Gd4NiIn6Ga6 (Im-3m)

The starting structure is that of Er4NiGa12 (Im-3m), with Er replaced by Gd, and the Ga on one of its sites replaced by In.

Method
VASP relaxed the atoms and the lattice in PBE+U, with PBE PAW potentials (Ni_pv, Ga_d, In_d, Gd), a 520 eV cutoff, Gaussian smearing of 0.1 eV, U = 6 eV on Gd f and 4×4×4 k-points along the computed cell's own vectors. The spins are collinear and spin–orbit coupling is left out, so no moment has an orbital part. An atom's moment is the part within a sphere round it, so the atoms' moments needn't add up to the cell's. In a test, a search of spin orders like the one below ended with antiparallel spins for three in four known antiferromagnets, and with parallel ones for seven in eight ferromagnets.

Computing times, on virtual CPUs of a shared Intel Xeon server
Method | k-points | Work | Runs | Total CPU time
PBE+U (VASP) | 4×4×4 | 1 cell of 17 atoms, relaxed | 6 | 18 h
A total includes any relaxation, mostly from another method's geometry, and further runs for band edges, spin states, other properties or references, whose cells and meshes can differ.

The PBE+U formation energy is against the pure elements, each relaxed by the same method, and has no fitted corrections. In a test on known compounds, such values lay typically 0.05 eV per atom from measured enthalpies, and over 0.18 in one case of ten. It doesn't show whether the crystal is stable against other compounds.

Results
Net spin moment of the 17-atom cell: PBE+U gives 0.00 μB
Formation energy: PBE+U gives −0.435 eV/atom
Volume: PBE+U gives 21.90 Å³ per atom

In PBE+U the state given has antiparallel spins that cancel, and no gap or one of under 0.1 eV. Its spins started with sizes of 7 μB on Gd. The crystal was first relaxed from a start with the spin of Gd opposed to those of the 3d metals, and two other patterns of signs were then tried at that geometry. The lower lay 19 meV per atom of Gd below the first state, so it was relaxed in its turn and is the one given. The first had parallel spins, with a net moment of 28.35 μB for this cell. An order that wasn't tried may lie lower. The relaxation kept the symmetry of the atoms and their starting spins. Any distortions of under 0.02 Å were then averaged out.

Structure
The crystal is cubic (Im-3m). Its 17-atom cell in POSCAR format:
Gd4NiIn6Ga6
1.0
-4.5319 4.5319 4.5319
4.5319 -4.5319 4.5319
4.5319 4.5319 -4.5319
Ni Ga In Gd
1 6 6 4
Direct
0 0 0
0.7283 0.7283 0
0.2717 0 0.2717
0 0.2717 0.2717
0.2717 0.2717 0
0.7283 0 0.7283
0 0.7283 0.7283
0.75 0.25 0.5
0.75 0.5 0.25
0.5 0.25 0.75
0.25 0.5 0.75
0.25 0.75 0.5
0.5 0.75 0.25
0 0 0.5
0 0.5 0
0.5 0 0
0.5 0.5 0.5

Spin moments in μB, in the same order of atoms:
PBE+U: 0.00 0.00 0.00 0.00 0.00 0.00 0.00 0.00 0.00 0.00 0.00 0.00 0.00 6.95 6.95 −6.95 −6.95